Tetragonal La2NP from first principles

This crystal was modelled from La2NBi (P4/nmm) by replacing Bi by P.

Structure relaxed by r2SCAN in the program VASP. Also run on that structure: the hybrid HSE06 (VASP). Relaxed separately: PBEsol (VASP) and the machine-learned potential SevenNet-0.

Computing times, on virtual CPUs of a shared AMD EPYC server
Method | k-points | One run
r2SCAN (VASP) | 8×8×4 | 3.9 min on 6 CPUs
PBEsol (VASP) | 8×8×4 | 4.2 min on 2 CPUs
rSCAN (VASP) | 8×8×4 | 9.6 min on 2 CPUs
HSE06 (VASP) | 8×8×4 | 28 min on 16 CPUs
SevenNet-0 | n/a | under 1 s on 1 CPU
One run is the wall time to compute the 8-atom cell from scratch, at fixed geometry with those k-points, plus any analysis of its bands, orbitals and charges, which differs between methods. HSE06 (VASP) takes its exact exchange from every second k-point along each axis.

A machine-learned potential finds that this structure, once disturbed, distorts and gains at least 21 meV per atom. The formation energy's elemental references include orthorhombic P. The density of states is a broadened average over interpolated bands, and can be 20% or more from the value at the Fermi level itself.

The crystal is tetragonal (P4/nmm). Its primitive cell in JSON:
{"lattice_angstrom": [[4.6294, 0.0, 0.0], [0.0, 4.6294, 0.0], [0.0, 0.0, 9.0372]], "species": ["N", "N", "La", "La", "La", "La", "P", "P"], "fractional": [[0.0, 0.5, 0.9031], [0.5, 0.0, 0.0969], [0.0, 0.0, 0.0], [0.5, 0.5, 0.0], [0.0, 0.5, 0.6534], [0.5, 0.0, 0.3466], [0.0, 0.5, 0.3043], [0.5, 0.0, 0.6957]]}

Property | Method and value
Band gap (eV) | r2SCAN gives 0.08, HSE06 gives 0.41, PBEsol gives 0.00
Formation energy (eV/atom) | r2SCAN gives −1.574, PBEsol gives −1.354, SevenNet-0 gives −1.389
Volume per atom (Å³) | r2SCAN gives 24.21, PBEsol gives 23.28, SevenNet-0 gives 23.81
Density of states at E_F (states/eV per atom) | PBEsol gives 0.16
Highest phonon at Γ (cm⁻¹) | SevenNet-0 gives 463

The r2SCAN gap is so narrow that the bands may be crossed or inverted.

At 0 K, local-orbital PBEsol in the program SIESTA finds it unstable, with imaginary vibration at the zone centre (down to 101i cm⁻¹).